Relaxed structures: Mg2Hg2SeTe3

In Mg2Hg2SeTe3, a fraction x of the Hg atoms was replaced by Zn. Every composition used one cell of 16 atoms with 4 of these sites, and the atoms and the lattice relaxed.

Mg2Zn2SeTe3 (Pmm2), relaxed in PBE (VASP):
{"group": "Pmm2", "cell": {"a": 4.403, "b": 8.775, "c": 6.246}, "sites": [["Mg", "1a", 0, 0, 0.9677], ["Mg", "1b", 0, 0.5, 0.0105], ["Se", "1c", 0.5, 0, 0.7392], ["Te", "1d", 0.5, 0.5, 0.7375], ["Te", "2g", 0, 0.24, 0.2644], ["Zn", "2h", 0.5, 0.2374, 0.5082]]}
